Relaxed structures: Au8Ag3In2

One point defect at a time was put into Au8Ag3In2: Au-on-Ag antisite (12-fold site); Ag-on-In antisite; H interstitial. The perfect cell has 26 atoms. Its lattice was held, and the atoms relaxed.

Au8Ag3In2 (Cmmm), relaxed in r2SCAN:
{"group": "Cmmm", "cell": {"a": 7.813, "b": 16.948, "c": 3.933}, "sites": [["Ag", "2a", 0, 0, 0], ["Ag", "4h", 0.2202, 0.5, 0.5], ["Au", "4j", 0, 0.1254, 0.5], ["Au", "4j", 0, 0.3674, 0.5], ["Au", "8p", 0.246, 0.3742, 0], ["In", "4i", 0, 0.2473, 0]]}

A neutral Au-on-Ag antisite (12-fold site) in Au8Ag3In2 (Cmmm), 26-atom cell, relaxed in r2SCAN:
{"group": "Cmmm", "cell": {"a": 7.813, "b": 16.948, "c": 7.867}, "sites": [["Ag", "2d", 0, 0, 0.5], ["Ag", "8o", 0.2208, 0.5, 0.25], ["Au", "2a", 0, 0, 0], ["Au", "8n", 0, 0.1261, 0.2501], ["Au", "8n", 0, 0.368, 0.2507], ["Au", "8p", 0.2458, 0.3735, 0], ["Au", "8q", 0.246, 0.3744, 0.5], ["In", "4i", 0, 0.2482, 0], ["In", "4j", 0, 0.2471, 0.5]]}

A neutral Au-on-Ag antisite (12-fold site) in Au8Ag3In2 (Cmmm), 26-atom cell, relaxed in PBEsol:
{"group": "Cmmm", "cell": {"a": 7.704, "b": 16.791, "c": 7.832}, "sites": [["Ag", "2d", 0, 0, 0.5], ["Ag", "8o", 0.2217, 0.5, 0.2503], ["Au", "2a", 0, 0, 0], ["Au", "8n", 0, 0.1249, 0.2502], ["Au", "8n", 0, 0.3681, 0.2505], ["Au", "8p", 0.2454, 0.3747, 0], ["Au", "8q", 0.2455, 0.3754, 0.5], ["In", "4i", 0, 0.2477, 0], ["In", "4j", 0, 0.2469, 0.5]]}

A neutral Ag-on-In antisite in Au8Ag3In2 (Cmmm), 26-atom cell, relaxed in r2SCAN:
26
Lattice="7.8131 0 0 0 0 7.8667 3.9066 -8.4738 0" pbc="T T T"
Au 5.878 -6.347 0
Au 9.748 -6.347 0
Ag 3.907 -4.287 0
In 7.813 -4.184 0
Au 1.998 -2.129 0
Au 5.815 -2.129 0
Ag 7.813 -0.003 0
Ag 6.106 -8.472 1.982
Ag 9.52 -8.472 1.982
Au 3.907 -6.367 1.955
Au 7.813 -6.211 1.956
Au 3.907 -2.256 1.951
Au 7.813 -2.122 1.96
Au 5.884 -6.327 3.933
Au 9.742 -6.327 3.933
In 3.907 -4.285 3.933
In 7.813 -4.184 3.933
Au 1.994 -2.139 3.933
Au 5.819 -2.139 3.933
Ag 7.813 -0.006 3.933
Ag 6.106 -8.472 5.885
Ag 9.52 -8.472 5.885
Au 3.907 -6.367 5.912
Au 7.813 -6.211 5.91
Au 3.907 -2.256 5.916
Au 7.813 -2.122 5.907

A neutral Ag-on-In antisite in Au8Ag3In2 (Cmmm), 26-atom cell, relaxed in PBEsol:
26
Lattice="7.7043 0 0 0 0 7.8319 3.8522 -8.3953 0" pbc="T T T"
Au 5.799 -6.294 0
Au 9.61 -6.294 0
Ag 3.852 -4.25 0
In 7.704 -4.141 0
Au 1.973 -2.103 0
Au 5.731 -2.103 0
Ag 7.704 -0.002 0
Au 3.852 -6.317 1.946
Au 7.704 -6.162 1.949
Au 3.852 -2.24 1.943
Au 7.704 -2.079 1.953
Ag 2.163 -0.001 1.96
Ag 5.542 -0.001 1.96
Au 5.809 -6.294 3.916
Au 9.6 -6.294 3.916
In 3.852 -4.252 3.916
In 7.704 -4.139 3.916
Au 1.972 -2.094 3.916
Au 5.733 -2.094 3.916
Ag 0 0 3.916
Au 3.852 -6.317 5.886
Au 7.704 -6.162 5.883
Au 3.852 -2.24 5.889
Au 7.704 -2.079 5.879
Ag 2.163 -0.001 5.872
Ag 5.542 -0.001 5.872

A neutral H interstitial in Au8Ag3In2 (Cmmm), 26-atom cell, relaxed in r2SCAN:
27
Lattice="7.8131 0 0 0 0 7.8667 3.9066 -8.4738 0" pbc="T T T"
Au 1.981 -2.147 0.006
Ag 0.016 -0.031 0.022
Au 3.936 -6.348 1.929
Au 7.841 -6.243 1.922
Au 3.941 -2.343 1.936
Au 7.83 -2.201 1.929
Ag 5.606 -0.053 1.925
Ag 2.256 -0.035 1.977
Ag 7.83 -0.045 3.833
Au 5.915 -6.351 3.885
Au 9.76 -6.393 3.885
In 7.855 -4.25 3.924
Au 2 -2.2 3.876
Au 5.872 -2.199 3.872
In 3.916 -4.332 3.952
Ag 6.037 -8.465 5.784
Au 3.976 -2.239 5.822
Au 3.93 -6.431 5.863
Au 7.846 -6.302 5.861
Au 7.828 -2.158 5.855
Ag 5.731 -0.037 5.854
H 3.185 -1.083 6.982
Au 5.92 -6.377 7.834
Au 9.764 -6.398 7.834
In 3.928 -4.33 7.78
In 7.874 -4.248 7.79
Au 5.877 -2.211 7.835

A neutral H interstitial in Au8Ag3In2 (Cmmm), 26-atom cell, relaxed in PBEsol:
27
Lattice="7.7043 0 0 0 0 7.8319 3.8522 -8.3953 0" pbc="T T T"
Ag 0.015 -0.033 0.011
Au 3.878 -6.316 1.919
Au 7.729 -6.194 1.913
Au 3.885 -2.311 1.925
Au 7.724 -2.161 1.918
Ag 5.542 -0.052 1.916
Ag 2.207 -0.038 1.956
Ag 7.721 -0.046 3.825
Au 9.618 -6.351 3.868
Au 5.834 -6.32 3.868
In 3.863 -4.298 3.923
In 7.741 -4.206 3.902
Au 1.976 -2.158 3.861
Au 5.785 -2.161 3.857
Au 3.872 -6.383 5.834
Au 7.734 -6.246 5.833
Au 3.915 -2.226 5.802
Au 7.72 -2.123 5.829
Ag 2.105 -0.003 5.773
Ag 5.644 -0.039 5.827
H 3.181 -1.027 6.974
Au 9.622 -6.354 7.797
Au 5.837 -6.339 7.797
In 3.874 -4.297 7.752
In 7.755 -4.205 7.757
Au 5.79 -2.168 7.8
Au 1.963 -2.116 7.829
